Relaxed structures: InAlBi2

Biaxial strain was applied to InAlBi2 in the (0001) plane. Positive strain is tensile. Indices refer to the conventional cell of the ordered crystal (R3m). On the cubic axes of the simpler crystal in which Al and In aren't told apart, (0001) is of the type {111}. The atoms and the rest of the lattice relaxed, so that the only stress is the imposed one.

InAlBi2 (R3m), -0.8% biaxial strain in the (0001) plane, relaxed in PBEsol (GPAW):
{"group": "R3m", "cell": {"a": 4.578, "c": 22.716}, "sites": [["Al", "3a", 0, 0, 0.0003], ["Bi", "3a", 0, 0, 0.3713], ["Bi", "3a", 0, 0, 0.8796], ["In", "3a", 0, 0, 0.4988]]}

InAlBi2 (R3m), +0.8% biaxial strain in the (0001) plane, relaxed in PBEsol (GPAW):
{"group": "R3m", "cell": {"a": 4.651, "c": 22.472}, "sites": [["Al", "3a", 0, 0, 0.9991], ["Bi", "3a", 0, 0, 0.1212], ["Bi", "3a", 0, 0, 0.6294], ["In", "3a", 0, 0, 0.5003]]}

InAlBi2 (R3m), +1.6% biaxial strain in the (0001) plane, relaxed in PBEsol (GPAW):
{"group": "R3m", "cell": {"a": 4.688, "c": 22.351}, "sites": [["Al", "3a", 0, 0, 0.9987], ["Bi", "3a", 0, 0, 0.1216], ["Bi", "3a", 0, 0, 0.6298], ["In", "3a", 0, 0, 0.4999]]}

InAlBi2 (R3m), +1.6% biaxial strain in the (0001) plane, other dimensions held, relaxed in PBEsol (GPAW):
{"group": "R3m", "cell": {"a": 4.688, "c": 22.592}, "sites": [["Al", "3a", 0, 0, 0.9991], ["Bi", "3a", 0, 0, 0.1213], ["Bi", "3a", 0, 0, 0.6294], ["In", "3a", 0, 0, 0.5002]]}
